AgCu (P3m1)

The starting structure is that of Cu (P6_3/mmc), with 1/2 of the Cu replaced by Ag in one ordered arrangement.

We optimised the atoms and lattice with plane-wave PBEsol in VASP, keeping the symmetry. For comparison we relaxed it with the machine-learned potential PET-OMat-S.

Computing times, on virtual CPUs of a shared AMD EPYC server
Method | k-points | One run
PBEsol (VASP) | 16×16×5 | 1.8 min on 1 CPU
r2SCAN (VASP) | 16×16×5 | 6.6 min on 2 CPUs
PET-OMat-S | n/a | under 1 s on 1 CPU
One run is the wall time to compute the 4-atom cell from scratch, at fixed geometry with those k-points, plus any analysis of its bands, orbitals and charges, which differs between methods.

The Fermi velocity is from interpolated bands, which at times puts it 10 to 20% too low. The density of states is a broadened average over interpolated bands, and can be 20% or more from the value at the Fermi level itself.

The crystal is trigonal (P3m1). Its primitive cell in fractional coordinates:
a, b, c = 2.742, 2.742, 8.727 Å; α, β, γ = 90°, 90°, 120°
Cu 0 0 0.9848
Cu 0.6667 0.3333 0.7653
Ag 0.3333 0.6667 0.235
Ag 0 0 0.5149

Property | PBEsol | PET-OMat-S
Formation energy (eV/atom) | 0.102 | 0.101
Volume per atom (Å³) | 14.20 | 14.99
Bulk modulus (GPa) | 135 | 108
Density of states at E_F (states/eV per atom) | 0.29 | n/a
Shear modulus (GPa) | 40 | 30
Debye temperature from elasticity (K) | 278 | 242
Highest phonon at Γ (cm⁻¹) | 232 | 221
Mean Fermi velocity (10⁵ m/s) | 11.2 | n/a

It has no band gap in PBEsol.

At 0 K, PBEsol finds no imaginary vibration at the zone centre. In PBEsol it is unstable against its elements.